Relaxed structures: YZr3

In YZr3, every Y atom was replaced by Sc, La or Lu. Each began in the structure of YZr3, and the atoms and the lattice relaxed within its symmetry.

YZr3 (P4/mmm), relaxed in r2SCAN (our DFT code):
{"group": "P4/mmm", "cell": {"a": 3.197, "c": 9.991}, "sites": [["Y", "1a", 0, 0, 0], ["Zr", "1b", 0, 0, 0.5], ["Zr", "2h", 0.5, 0.5, 0.2764]]}

YZr3 (P4/mmm), relaxed in PBEsol (our DFT code):
{"group": "P4/mmm", "cell": {"a": 3.165, "c": 9.638}, "sites": [["Y", "1a", 0, 0, 0], ["Zr", "1b", 0, 0, 0.5], ["Zr", "2h", 0.5, 0.5, 0.2718]]}

YZr3 (P4/mmm), relaxed in AM05 (VASP):
{"group": "P4/mmm", "cell": {"a": 3.167, "c": 9.667}, "sites": [["Y", "1a", 0, 0, 0], ["Zr", "1b", 0, 0, 0.5], ["Zr", "2h", 0.5, 0.5, 0.2722]]}

YZr3 (P4/mmm), relaxed in r2SCAN+SOC (our DFT code):
{"group": "P4/mmm", "cell": {"a": 3.196, "c": 10.0}, "sites": [["Y", "1a", 0, 0, 0], ["Zr", "1b", 0, 0, 0.5], ["Zr", "2h", 0.5, 0.5, 0.2766]]}

YZr3 (P4/mmm), relaxed in HSE12 (our DFT code):
{"group": "P4/mmm", "cell": {"a": 3.189, "c": 10.177}, "sites": [["Y", "1a", 0, 0, 0], ["Zr", "1b", 0, 0, 0.5], ["Zr", "2h", 0.5, 0.5, 0.2812]]}

YZr3 (P4/mmm), relaxed in HSE06 (our DFT code):
{"group": "P4/mmm", "cell": {"a": 3.187, "c": 10.126}, "sites": [["Y", "1a", 0, 0, 0], ["Zr", "1b", 0, 0, 0.5], ["Zr", "2h", 0.5, 0.5, 0.2804]]}

YZr3 (P4/mmm), relaxed in vdW-DF-cx (SIESTA):
{"group": "P4/mmm", "cell": {"a": 3.191, "c": 9.522}, "sites": [["Y", "1a", 0, 0, 0], ["Zr", "1b", 0, 0, 0.5], ["Zr", "2h", 0.5, 0.5, 0.2697]]}

ScZr3 (P4/mmm), relaxed in PBEsol (our DFT code):
{"group": "P4/mmm", "cell": {"a": 3.141, "c": 9.106}, "sites": [["Sc", "1a", 0, 0, 0], ["Zr", "1b", 0, 0, 0.5], ["Zr", "2h", 0.5, 0.5, 0.2549]]}

ScZr3 (P4/mmm), relaxed in AM05 (VASP):
{"group": "P4/mmm", "cell": {"a": 3.143, "c": 9.138}, "sites": [["Sc", "1a", 0, 0, 0], ["Zr", "1b", 0, 0, 0.5], ["Zr", "2h", 0.5, 0.5, 0.2556]]}

ScZr3 (P4/mmm), relaxed in r2SCAN+SOC (our DFT code):
{"group": "P4/mmm", "cell": {"a": 3.174, "c": 9.392}, "sites": [["Sc", "1a", 0, 0, 0], ["Zr", "1b", 0, 0, 0.5], ["Zr", "2h", 0.5, 0.5, 0.2577]]}

ScZr3 (P4/mmm), relaxed in HSE12 (our DFT code):
{"group": "P4/mmm", "cell": {"a": 3.149, "c": 9.65}, "sites": [["Sc", "1a", 0, 0, 0], ["Zr", "1b", 0, 0, 0.5], ["Zr", "2h", 0.5, 0.5, 0.2634]]}

ScZr3 (P4/mmm), relaxed in HSE06 (our DFT code):
{"group": "P4/mmm", "cell": {"a": 3.147, "c": 9.608}, "sites": [["Sc", "1a", 0, 0, 0], ["Zr", "1b", 0, 0, 0.5], ["Zr", "2h", 0.5, 0.5, 0.2628]]}

ScZr3 (P4/mmm), relaxed in vdW-DF-cx (SIESTA):
{"group": "P4/mmm", "cell": {"a": 3.141, "c": 9.164}, "sites": [["Sc", "1a", 0, 0, 0], ["Zr", "1b", 0, 0, 0.5], ["Zr", "2h", 0.5, 0.5, 0.2543]]}

LaZr3 (P4/mmm), relaxed in PBEsol (our DFT code):
{"group": "P4/mmm", "cell": {"a": 3.202, "c": 9.56}, "sites": [["La", "1a", 0, 0, 0], ["Zr", "1b", 0, 0, 0.5], ["Zr", "2h", 0.5, 0.5, 0.2729]]}

LaZr3 (P4/mmm), relaxed in AM05 (VASP):
{"group": "P4/mmm", "cell": {"a": 3.207, "c": 9.572}, "sites": [["La", "1a", 0, 0, 0], ["Zr", "1b", 0, 0, 0.5], ["Zr", "2h", 0.5, 0.5, 0.273]]}

LaZr3 (P4/mmm), relaxed in r2SCAN+SOC (our DFT code):
{"group": "P4/mmm", "cell": {"a": 3.24, "c": 9.964}, "sites": [["La", "1a", 0, 0, 0], ["Zr", "1b", 0, 0, 0.5], ["Zr", "2h", 0.5, 0.5, 0.2795]]}

LaZr3 (P4/mmm), relaxed in HSE06 (our DFT code):
{"group": "P4/mmm", "cell": {"a": 3.222, "c": 10.224}, "sites": [["La", "1a", 0, 0, 0], ["Zr", "1b", 0, 0, 0.5], ["Zr", "2h", 0.5, 0.5, 0.2852]]}

LaZr3 (P4/mmm), relaxed in vdW-DF-cx (SIESTA):
{"group": "P4/mmm", "cell": {"a": 3.23, "c": 9.539}, "sites": [["La", "1a", 0, 0, 0], ["Zr", "1b", 0, 0, 0.5], ["Zr", "2h", 0.5, 0.5, 0.2748]]}

LuZr3 (P4/mmm), relaxed in PBEsol (our DFT code):
{"group": "P4/mmm", "cell": {"a": 3.175, "c": 9.254}, "sites": [["Lu", "1a", 0, 0, 0], ["Zr", "1b", 0, 0, 0.5], ["Zr", "2h", 0.5, 0.5, 0.2615]]}

LuZr3 (P4/mmm), relaxed in AM05 (VASP):
{"group": "P4/mmm", "cell": {"a": 3.178, "c": 9.292}, "sites": [["Lu", "1a", 0, 0, 0], ["Zr", "1b", 0, 0, 0.5], ["Zr", "2h", 0.5, 0.5, 0.2625]]}

LuZr3 (P4/mmm), relaxed in r2SCAN+SOC (our DFT code):
{"group": "P4/mmm", "cell": {"a": 3.188, "c": 9.686}, "sites": [["Lu", "1a", 0, 0, 0], ["Zr", "1b", 0, 0, 0.5], ["Zr", "2h", 0.5, 0.5, 0.2669]]}

LuZr3 (P4/mmm), relaxed in HSE06 (our DFT code):
{"group": "P4/mmm", "cell": {"a": 3.182, "c": 9.909}, "sites": [["Lu", "1a", 0, 0, 0], ["Zr", "1b", 0, 0, 0.5], ["Zr", "2h", 0.5, 0.5, 0.2744]]}

LuZr3 (P4/mmm), relaxed in vdW-DF-cx (SIESTA):
{"group": "P4/mmm", "cell": {"a": 3.186, "c": 9.251}, "sites": [["Lu", "1a", 0, 0, 0], ["Zr", "1b", 0, 0, 0.5], ["Zr", "2h", 0.5, 0.5, 0.2612]]}

ScZr3 (P4/mmm), held on the lattice of YZr3, relaxed in r2SCAN (our DFT code):
{"group": "P4/mmm", "cell": {"a": 3.197, "c": 9.99}, "sites": [["Sc", "1a", 0, 0, 0], ["Zr", "1b", 0, 0, 0.5], ["Zr", "2h", 0.5, 0.5, 0.2654]]}

ScZr3 (P4/mmm), held on the lattice of YZr3, relaxed in PBEsol (our DFT code):
{"group": "P4/mmm", "cell": {"a": 3.165, "c": 9.638}, "sites": [["Sc", "1a", 0, 0, 0], ["Zr", "1b", 0, 0, 0.5], ["Zr", "2h", 0.5, 0.5, 0.2607]]}

ScZr3 (P4/mmm), held on the lattice of YZr3, relaxed in AM05 (VASP):
{"group": "P4/mmm", "cell": {"a": 3.167, "c": 9.667}, "sites": [["Sc", "1a", 0, 0, 0], ["Zr", "1b", 0, 0, 0.5], ["Zr", "2h", 0.5, 0.5, 0.2614]]}

ScZr3 (P4/mmm), held on the lattice of YZr3, relaxed in r2SCAN+SOC (our DFT code):
{"group": "P4/mmm", "cell": {"a": 3.196, "c": 10.0}, "sites": [["Sc", "1a", 0, 0, 0], ["Zr", "1b", 0, 0, 0.5], ["Zr", "2h", 0.5, 0.5, 0.2654]]}

ScZr3 (P4/mmm), held on the lattice of YZr3, relaxed in HSE06 (our DFT code):
{"group": "P4/mmm", "cell": {"a": 3.188, "c": 10.122}, "sites": [["Sc", "1a", 0, 0, 0], ["Zr", "1b", 0, 0, 0.5], ["Zr", "2h", 0.5, 0.5, 0.2707]]}

ScZr3 (P4/mmm), held on the lattice of YZr3, relaxed in vdW-DF-cx (SIESTA):
{"group": "P4/mmm", "cell": {"a": 3.191, "c": 9.52}, "sites": [["Sc", "1a", 0, 0, 0], ["Zr", "1b", 0, 0, 0.5], ["Zr", "2h", 0.5, 0.5, 0.2583]]}
